Relaxed structures: Si16Ge15S

A second S atom was put on Ge sites at different distances from the first, in S-doped SiGe. All runs used one cell of 32 atoms, in which the atoms and the lattice relaxed.

Si16Ge15S (R3m), relaxed in PBEsol (GPAW):
{"group": "R3m", "cell": {"a": 7.876, "c": 38.226}, "sites": [["Ge", "3a", 0, 0, 0.0325], ["Ge", "3a", 0, 0, 0.7216], ["Ge", "3a", 0, 0, 0.9687], ["Ge", "9b", 0.1668, 0.3335, 0.3654], ["Ge", "9b", 0.1668, 0.3336, 0.0543], ["Ge", "9b", 0.1694, 0.3387, 0.6111], ["Ge", "9b", 0.1748, 0.3496, 0.3013], ["S", "3a", 0, 0, 0.2774], ["Si", "3a", 0, 0, 0.2176], ["Si", "3a", 0, 0, 0.4692], ["Si", "3a", 0, 0, 0.5305], ["Si", "3a", 0, 0, 0.7854], ["Si", "9b", 0.0002, 0.5001, 0.2153], ["Si", "9b", 0.167, 0.3341, 0.1173], ["Si", "9b", 0.1678, 0.3356, 0.803], ["Si", "9b", 0.168, 0.336, 0.8647]]}

Si8Ge7S (Cm), close pair, relaxed in PBEsol (GPAW):
{"group": "Cm", "cell": {"a": 13.767, "b": 7.832, "c": 13.379, "beta": 108.87}, "sites": [["Ge", "2a", 0.0343, 0, 0.1], ["Ge", "2a", 0.0477, 0.5, 0.1044], ["Ge", "2a", 0.2211, 0, 0.1633], ["Ge", "2a", 0.2333, 0.5, 0.1665], ["Ge", "2a", 0.272, 0.5, 0.832], ["Ge", "2a", 0.4579, 0.5, 0.9092], ["Ge", "4b", 0.0259, 0.2326, 0.834], ["Ge", "4b", 0.2124, 0.2426, 0.8973], ["Ge", "4b", 0.2846, 0.2435, 0.0922], ["Ge", "4b", 0.4717, 0.2466, 0.1612], ["S", "2a", 0.0284, 0.5, 0.9221], ["S", "2a", 0.2773, 0, 0.8279], ["Si", "2a", 0.0243, 0, 0.5961], ["Si", "2a", 0.0268, 0.5, 0.5922], ["Si", "2a", 0.2063, 0, 0.6512], ["Si", "2a", 0.2094, 0.5, 0.6439], ["Si", "2a", 0.2834, 0, 0.3524], ["Si", "2a", 0.2888, 0.5, 0.3576], ["Si", "2a", 0.4663, 0, 0.407], ["Si", "2a", 0.4712, 0.5, 0.4095], ["Si", "4b", 0.034, 0.2524, 0.3519], ["Si", "4b", 0.2167, 0.2491, 0.407], ["Si", "4b", 0.2741, 0.2469, 0.5933], ["Si", "4b", 0.4564, 0.2463, 0.6454]]}

Si8Ge7S (Cm), middle pair, relaxed in PBEsol (GPAW):
{"group": "Cm", "cell": {"a": 13.588, "b": 7.998, "c": 13.337, "beta": 109.03}, "sites": [["Ge", "2a", 0.0341, 0.5, 0.099], ["Ge", "2a", 0.0343, 0, 0.0991], ["Ge", "2a", 0.2236, 0.5, 0.164], ["Ge", "2a", 0.2237, 0, 0.164], ["Ge", "2a", 0.4785, 0, 0.9057], ["Ge", "2a", 0.4786, 0.5, 0.9058], ["Ge", "4b", 0.0249, 0.25, 0.8307], ["Ge", "4b", 0.2146, 0.2502, 0.8938], ["Ge", "4b", 0.2814, 0.25, 0.0921], ["Ge", "4b", 0.4708, 0.25, 0.1623], ["S", "2a", 0.2794, 0.5, 0.8324], ["S", "2a", 0.2794, 0, 0.8327], ["Si", "2a", 0.0296, 0.5, 0.5952], ["Si", "2a", 0.0296, 0, 0.5952], ["Si", "2a", 0.2143, 0.5, 0.6526], ["Si", "2a", 0.2143, 0, 0.6528], ["Si", "2a", 0.2857, 0, 0.3574], ["Si", "2a", 0.2857, 0.5, 0.3574], ["Si", "2a", 0.4712, 0, 0.4091], ["Si", "2a", 0.4712, 0.5, 0.4091], ["Si", "4b", 0.0332, 0.25, 0.3528], ["Si", "4b", 0.2189, 0.25, 0.4111], ["Si", "4b", 0.2779, 0.25, 0.5986], ["Si", "4b", 0.4616, 0.25, 0.6428]]}

Si8Ge7S (R3m), far pair, relaxed in PBEsol (GPAW):
{"group": "R3m", "cell": {"a": 7.901, "c": 38.06}, "sites": [["Ge", "3a", 0, 0, 0.2779], ["Ge", "3a", 0, 0, 0.967], ["Ge", "9b", 0.0009, 0.5005, 0.9677], ["Ge", "9b", 0.0018, 0.5009, 0.2792], ["Ge", "9b", 0.0089, 0.5044, 0.0319], ["Ge", "9b", 0.1694, 0.3389, 0.0554], ["S", "3a", 0, 0, 0.0315], ["S", "3a", 0, 0, 0.7228], ["Si", "3a", 0, 0, 0.2139], ["Si", "3a", 0, 0, 0.4696], ["Si", "3a", 0, 0, 0.5319], ["Si", "3a", 0, 0, 0.7831], ["Si", "9b", 0.0001, 0.5, 0.785], ["Si", "9b", 0.0017, 0.5009, 0.4685], ["Si", "9b", 0.0026, 0.5013, 0.5304], ["Si", "9b", 0.1673, 0.3346, 0.5493]]}
